Relaxed structures: B4PAs2Sb

Films of B4PAs2Sb with (11-20) faces were cut to different thicknesses. Each has the bulk's composition, and bare surfaces. Indices refer to the conventional cell of the ordered crystal (R3m). The in-plane lattice was held at the bulk's, and all atoms relaxed.

B4PAs2Sb (R3m), relaxed in r2SCAN:
{"group": "R3m", "cell": {"a": 3.426, "c": 33.646}, "sites": [["As", "3a", 0, 0, 0.2486], ["As", "3a", 0, 0, 0.9972], ["B", "3a", 0, 0, 0.1867], ["B", "3a", 0, 0, 0.4444], ["B", "3a", 0, 0, 0.6841], ["B", "3a", 0, 0, 0.9356], ["P", "3a", 0, 0, 0.5017], ["Sb", "3a", 0, 0, 0.7517]]}

B4PAs2Sb (R3m), relaxed in PBEsol:
{"group": "R3m", "cell": {"a": 3.411, "c": 33.519}, "sites": [["As", "3a", 0, 0, 0.2486], ["As", "3a", 0, 0, 0.9972], ["B", "3a", 0, 0, 0.1867], ["B", "3a", 0, 0, 0.4445], ["B", "3a", 0, 0, 0.684], ["B", "3a", 0, 0, 0.9355], ["P", "3a", 0, 0, 0.5018], ["Sb", "3a", 0, 0, 0.7516]]}

B4PAs2Sb (R3m), relaxed in r2SCAN+rVV10:
{"group": "R3m", "cell": {"a": 3.419, "c": 33.582}, "sites": [["As", "3a", 0, 0, 0.0028], ["As", "3a", 0, 0, 0.7514], ["B", "3a", 0, 0, 0.0644], ["B", "3a", 0, 0, 0.3159], ["B", "3a", 0, 0, 0.5556], ["B", "3a", 0, 0, 0.8133], ["P", "3a", 0, 0, 0.4983], ["Sb", "3a", 0, 0, 0.2483]]}

The (11-20) surface of B4PAs2Sb (R3m), 3.4 Å film, relaxed in r2SCAN:
16
Lattice="11.3884 -0.0009 0 -1.0302 5.8439 0 0 0 14.7057" pbc="T T F"
Sb 2.542 1.229 6.086
As 10.742 2.814 6.413
As 7.659 4.279 6.442
P 4.635 5.614 6.655
B 0.503 1.263 7.039
B 8.845 2.786 7.103
B 2.803 5.577 7.146
B 5.779 4.193 7.188
B 6.294 1.271 7.518
B 3.318 2.655 7.559
B 8.33 5.708 7.603
B -0.012 4.185 7.667
P 5.15 2.692 8.051
As 8.174 1.357 8.264
As 10.227 5.736 8.293
Sb 2.027 4.151 8.62

The (11-20) surface of B4PAs2Sb (R3m), 3.4 Å film, relaxed in PBEsol:
16
Lattice="11.3453 0 0 -1.0258 5.819 0 0 0 14.7057" pbc="T T F"
Sb 2.527 1.212 6.091
As 10.702 2.793 6.402
As 7.631 4.266 6.431
P 4.616 5.594 6.655
B 0.503 1.254 7.052
B 8.814 2.781 7.107
B 5.762 4.185 7.192
B 2.791 5.555 7.157
B 6.275 1.275 7.514
B 3.304 2.646 7.548
B 8.301 5.691 7.599
B -0.01 4.164 7.654
P 5.129 2.685 8.051
As 8.144 1.356 8.274
As 10.189 5.703 8.304
Sb 2.014 4.121 8.614

The (11-20) surface of B4PAs2Sb (R3m), 3.4 Å film, relaxed in r2SCAN+rVV10:
16
Lattice="11.3669 -0.0005 0 -1.028 5.8318 0 0 0 14.7057" pbc="T T F"
Sb 2.537 1.228 6.083
As 10.723 2.808 6.407
As 7.645 4.271 6.435
P 4.626 5.603 6.647
B 0.502 1.258 7.039
B 8.829 2.78 7.102
B 2.797 5.566 7.144
B 5.768 4.184 7.186
B 6.282 1.268 7.52
B 3.311 2.65 7.562
B 8.315 5.696 7.603
B -0.012 4.174 7.667
P 5.14 2.688 8.059
As 8.159 1.355 8.271
As 10.209 5.724 8.298
Sb 2.023 4.144 8.623

The (11-20) surface of B4PAs2Sb (R3m), 5.1 Å film, relaxed in r2SCAN:
24
Lattice="11.3884 -0.0009 0 -1.0302 5.8439 0 0 0 16.4115" pbc="T T F"
Sb 2.608 1.497 6.084
As 10.764 2.882 6.316
As 7.7 4.352 6.345
P 4.752 5.773 6.52
B 2.885 5.663 6.733
B 0.473 1.247 6.846
B 8.817 2.73 6.872
B 5.77 4.167 6.991
B 6.156 1.027 8.206
As 8.196 1.342 8.206
B 3.255 2.371 8.206
P 5.167 2.761 8.206
B -0.195 3.847 8.206
Sb 2.035 4.235 8.206
B 8.154 5.359 8.206
As 10.215 5.699 8.206
B 5.77 4.167 9.421
B 8.817 2.73 9.54
B 0.473 1.247 9.565
B 2.885 5.663 9.678
P 4.752 5.773 9.892
As 10.764 2.882 10.095
As 7.7 4.352 10.066
Sb 2.608 1.497 10.328

The (11-20) surface of B4PAs2Sb (R3m), 5.1 Å film, relaxed in PBEsol:
24
Lattice="11.3453 0 0 -1.0258 5.819 0 0 0 16.4115" pbc="T T F"
Sb 2.589 1.505 6.098
As 10.731 2.876 6.315
As 7.671 4.341 6.343
P 4.745 5.75 6.524
B 2.878 5.66 6.765
B 0.476 1.251 6.892
B 8.792 2.734 6.911
B 5.758 4.159 7.045
B 6.116 1.003 8.206
As 8.166 1.329 8.206
B 3.241 2.334 8.206
P 5.147 2.735 8.206
B -0.213 3.795 8.206
Sb 2.024 4.215 8.206
B 8.106 5.3 8.206
As 10.17 5.661 8.206
B 5.758 4.159 9.367
B 0.476 1.251 9.519
B 8.792 2.734 9.5
B 2.878 5.66 9.646
P 4.745 5.75 9.888
As 10.731 2.876 10.096
As 7.671 4.341 10.069
Sb 2.589 1.505 10.313

The (11-20) surface of B4PAs2Sb (R3m), 5.1 Å film, relaxed in r2SCAN+rVV10:
24
Lattice="11.3669 -0.0005 0 -1.028 5.8318 0 0 0 16.4115" pbc="T T F"
Sb 2.603 1.497 6.085
As 10.745 2.878 6.316
As 7.687 4.346 6.344
P 4.745 5.764 6.518
B 2.878 5.652 6.732
B 0.472 1.242 6.846
B 8.801 2.724 6.87
B 5.759 4.158 6.988
B 6.145 1.025 8.206
As 8.181 1.339 8.206
B 3.248 2.363 8.206
P 5.157 2.755 8.206
B -0.195 3.836 8.206
Sb 2.03 4.226 8.206
B 8.137 5.347 8.206
As 10.195 5.685 8.206
B 5.759 4.158 9.423
B 8.801 2.724 9.541
B 0.472 1.242 9.565
B 2.878 5.652 9.679
P 4.745 5.764 9.894
As 10.745 2.878 10.096
As 7.687 4.346 10.067
Sb 2.603 1.497 10.327

The (11-20) surface of B4PAs2Sb (R3m), 6.8 Å film, relaxed in r2SCAN:
32
Lattice="11.3884 -0.0009 0 -1.0302 5.8439 0 0 0 18.1172" pbc="T T F"
Sb 2.628 1.516 5.978
As 10.76 2.901 6.362
As 7.695 4.358 6.397
P 4.77 5.807 6.574
B 2.868 5.707 6.738
B 0.508 1.26 6.822
B 8.81 2.733 6.924
B 5.763 4.178 7.029
B 3.271 2.424 8.067
As 8.208 1.372 8.247
P 5.168 2.805 8.213
B -0.142 3.934 8.178
Sb 2.081 4.281 8.178
B 8.216 5.427 8.169
As 10.253 5.759 8.196
B 6.157 1.048 8.253
B 0.374 1.012 9.939
Sb 2.596 1.359 9.94
B 8.731 2.506 9.948
As 10.769 2.837 9.921
B 5.642 3.97 9.865
As 7.693 4.294 9.87
P 4.653 5.727 9.904
B 2.756 5.346 10.05
B 6.278 1.256 11.088
B 8.295 5.655 11.193
B -0.007 4.182 11.295
B 3.383 2.786 11.379
P 5.285 2.885 11.543
As 8.21 1.436 11.721
As 10.245 5.823 11.756
Sb 2.113 4.438 12.14

The (11-20) surface of B4PAs2Sb (R3m), 6.8 Å film, relaxed in PBEsol:
32
Lattice="11.3453 0 0 -1.0258 5.819 0 0 0 18.1172" pbc="T T F"
Sb 2.614 1.521 5.984
As 10.722 2.891 6.369
As 7.665 4.347 6.406
P 4.755 5.787 6.601
B 0.513 1.257 6.835
B 2.853 5.698 6.759
B 8.777 2.728 6.94
B 5.741 4.162 7.054
B 3.259 2.399 8.069
P 5.148 2.783 8.22
B -0.142 3.91 8.182
Sb 2.071 4.256 8.18
B 8.186 5.404 8.173
As 10.217 5.73 8.198
B 6.133 1.044 8.271
As 8.177 1.364 8.255
B 5.621 3.954 9.846
B 0.371 1 9.935
Sb 2.584 1.347 9.938
B 8.699 2.494 9.945
As 10.73 2.821 9.919
As 7.664 4.273 9.862
P 4.635 5.692 9.897
B 2.746 5.309 10.048
B 6.254 1.253 11.063
B 8.264 5.637 11.177
B 0 4.167 11.282
B 3.366 2.789 11.358
P 5.267 2.877 11.516
As 8.178 1.437 11.711
As 10.209 5.801 11.748
Sb 2.101 4.431 12.133

The (11-20) surface of B4PAs2Sb (R3m), 6.8 Å film, relaxed in r2SCAN+rVV10:
32
Lattice="11.3669 -0.0005 0 -1.028 5.8318 0 0 0 18.1172" pbc="T T F"
Sb 2.624 1.518 5.978
As 10.741 2.896 6.362
As 7.682 4.351 6.394
P 4.763 5.799 6.573
B 2.862 5.696 6.737
B 0.509 1.256 6.822
B 8.792 2.726 6.924
B 5.752 4.169 7.027
B 3.264 2.417 8.068
P 5.158 2.799 8.215
B -0.142 3.924 8.179
Sb 2.076 4.273 8.179
B 8.2 5.415 8.169
As 10.235 5.746 8.197
B 6.144 1.046 8.255
As 8.192 1.368 8.25
B 0.372 1.008 9.938
Sb 2.59 1.357 9.938
B 8.714 2.499 9.948
As 10.749 2.83 9.92
B 5.63 3.961 9.862
As 7.678 4.284 9.867
P 4.644 5.714 9.902
B 2.75 5.333 10.05
B 6.266 1.253 11.09
B 8.278 5.642 11.194
B -0.005 4.172 11.296
B 3.376 2.78 11.38
P 5.277 2.883 11.545
As 8.196 1.435 11.723
As 10.227 5.811 11.755
Sb 2.11 4.434 12.139

The (11-20) surface of B4PAs2Sb (R3m), 8.5 Å film, relaxed in r2SCAN:
40
Lattice="11.3884 -0.0009 0 -1.0302 5.8439 0 0 0 19.823" pbc="T T F"
Sb 2.643 1.556 5.978
As 10.758 2.905 6.349
As 7.705 4.372 6.405
P 4.795 5.831 6.573
B 2.896 5.733 6.679
B 0.513 1.274 6.819
B 8.816 2.744 6.927
B 5.78 4.2 7.048
B 3.277 2.463 8.072
Sb 2.085 4.307 8.086
As 8.205 1.375 8.243
P 5.178 2.82 8.245
B -0.138 3.935 8.177
B 8.201 5.422 8.207
As 10.248 5.759 8.19
B 6.162 1.051 8.281
B 0.384 1.028 9.911
Sb 2.614 1.391 9.911
B 8.743 2.516 9.911
As 10.779 2.864 9.911
B 5.621 3.966 9.911
As 7.705 4.324 9.911
B 2.773 5.397 9.911
P 4.67 5.79 9.911
B 6.162 1.051 11.542
As 8.205 1.375 11.58
P 5.178 2.82 11.578
B -0.138 3.935 11.645
B 8.201 5.422 11.616
As 10.248 5.759 11.633
Sb 2.085 4.307 11.736
B 3.277 2.463 11.751
B 5.78 4.2 12.775
B 8.816 2.744 12.895
B 0.513 1.274 13.004
B 2.896 5.733 13.144
P 4.795 5.831 13.25
As 7.705 4.372 13.418
As 10.758 2.905 13.474
Sb 2.643 1.556 13.845

The (11-20) surface of B4PAs2Sb (R3m), 8.5 Å film, relaxed in r2SCAN+rVV10:
40
Lattice="11.3669 -0.0005 0 -1.028 5.8318 0 0 0 19.823" pbc="T T F"
Sb 2.637 1.558 5.978
As 10.74 2.902 6.35
As 7.693 4.366 6.405
P 4.788 5.824 6.573
B 2.889 5.723 6.678
B 0.514 1.27 6.82
B 8.799 2.737 6.928
B 5.768 4.192 7.048
B 3.269 2.455 8.073
Sb 2.08 4.3 8.088
As 8.189 1.373 8.247
P 5.168 2.814 8.247
B -0.137 3.924 8.182
B 8.186 5.41 8.21
As 10.23 5.746 8.192
B 6.151 1.049 8.285
B 0.383 1.023 9.911
Sb 2.608 1.389 9.911
B 8.726 2.51 9.911
As 10.758 2.857 9.911
B 5.609 3.955 9.911
As 7.689 4.315 9.911
B 2.766 5.383 9.911
P 4.661 5.778 9.911
B 6.151 1.049 11.538
As 8.189 1.373 11.576
P 5.168 2.814 11.576
B -0.137 3.924 11.641
B 8.186 5.41 11.613
As 10.23 5.746 11.631
Sb 2.08 4.3 11.735
B 3.269 2.455 11.75
B 5.768 4.192 12.775
B 8.799 2.737 12.895
B 0.514 1.27 13.003
B 2.889 5.723 13.144
P 4.788 5.824 13.25
As 7.693 4.366 13.418
As 10.74 2.902 13.473
Sb 2.637 1.558 13.845
